Relaxed structures: Zn4InGaO7

In Zn4InGaO7, every Ga atom was replaced by Al or Sc. Each began in the structure of Zn4InGaO7, and the atoms and the lattice relaxed within its symmetry.

Zn4InScO7 (P63/mmc), relaxed in PBE (VASP):
{"group": "P6_3/mmc", "cell": {"a": 3.383, "c": 33.742}, "sites": [["In", "2a", 0, 0, 0], ["O", "2b", 0, 0, 0.25], ["O", "4e", 0, 0, 0.1085], ["O", "4f", "1/3", "2/3", 0.5319], ["O", "4f", "1/3", "2/3", 0.6862], ["Sc", "2d", "1/3", "2/3", 0.75], ["Zn", "4e", 0, 0, 0.1676], ["Zn", "4f", "1/3", "2/3", 0.5908]]}

Zn4InScO7 (P63/mmc), held on the lattice of Zn4InGaO7, relaxed in PBE (VASP):
{"group": "P6_3/mmc", "cell": {"a": 3.33, "c": 33.367}, "sites": [["In", "2a", 0, 0, 0], ["O", "2b", 0, 0, 0.25], ["O", "4e", 0, 0, 0.1085], ["O", "4f", "1/3", "2/3", 0.5322], ["O", "4f", "1/3", "2/3", 0.6862], ["Sc", "2d", "1/3", "2/3", 0.75], ["Zn", "4e", 0, 0, 0.1675], ["Zn", "4f", "1/3", "2/3", 0.5909]]}
